Magnetic moments of ZrNbFe4 (P-3m1)

The starting structure is Materials Project mp-1215290.

VASP relaxed the atoms and the lattice in PBE, with PBE PAW potentials (Fe_pv, Zr_sv, Nb_pv), a 520 eV cutoff, Gaussian smearing of 0.1 eV and 6×6×3 k-points along the computed cell's own vectors. The spins are collinear and spin–orbit coupling is left out, so no moment has an orbital part. An atom's moment is the part within a sphere round it, so the atoms' moments needn't add up to the cell's. In a test, such moments on V to Ni lay typically 0.2 to 0.4 μB from measured ordered moments. In a test, a search of spin orders like the one below ended with antiparallel spins for three in four known antiferromagnets, and with parallel ones for seven in eight ferromagnets.

Computing times, on virtual CPUs of a shared Intel Xeon server
Method | k-points | Work | Runs | Total CPU time
PBE (VASP) | 6×6×3 | 1 cell of 12 atoms, relaxed | 6 | 21 h
A total includes any relaxation, mostly from another method's geometry, and further runs for band edges, spin states, other properties or references, whose cells and meshes can differ.

The PBE formation energy is against the pure elements, each relaxed by the same method, and has no fitted corrections. In a test on known compounds, such values lay typically 0.05 eV per atom from measured enthalpies, and over 0.18 in one case of ten. It doesn't show whether the crystal is stable against other compounds.

The crystal is trigonal (P-3m1). Its 12-atom cell in JSON:
{"lattice_angstrom": [[4.8911, 0.0, 0.0], [-2.4456, 4.2358, 0.0], [0.0, 0.0, 8.0011]], "species": ["Fe", "Fe", "Fe", "Fe", "Fe", "Fe", "Fe", "Fe", "Zr", "Zr", "Nb", "Nb"], "fractional": [[0.0, 0.0, 0.5], [0.0, 0.0, 0.0], [0.8323, 0.1677, 0.2548], [0.8323, 0.6646, 0.2548], [0.3354, 0.1677, 0.2548], [0.1677, 0.8323, 0.7452], [0.1677, 0.3354, 0.7452], [0.6646, 0.8323, 0.7452], [0.6667, 0.3333, 0.9321], [0.3333, 0.6667, 0.0679], [0.3333, 0.6667, 0.445], [0.6667, 0.3333, 0.555]]}

Spin moments in μB, in the same order of atoms:
PBE: 1.50 1.77 1.71 1.71 1.71 1.71 1.71 1.71 −0.34 −0.34 −0.44 −0.44

Net spin moment of the 12-atom cell: PBE gives 11.26 μB
Formation energy: PBE gives −0.192 eV/atom
Volume: PBE gives 13.81 Å³ per atom

In PBE the state given has antiparallel spins that don't cancel, and no gap or one of under 0.1 eV. Its spins started with sizes of 3 μB on Fe. The crystal was first relaxed from a start with parallel spins, and two other patterns of signs were then tried at that geometry. The first state is the one given. The nearest other had antiparallel spins that cancel, and lay 13 meV per atom of Fe above it. An order that wasn't tried may lie lower. The relaxation kept the symmetry of the atoms and their starting spins. Any distortions of under 0.02 Å were then averaged out.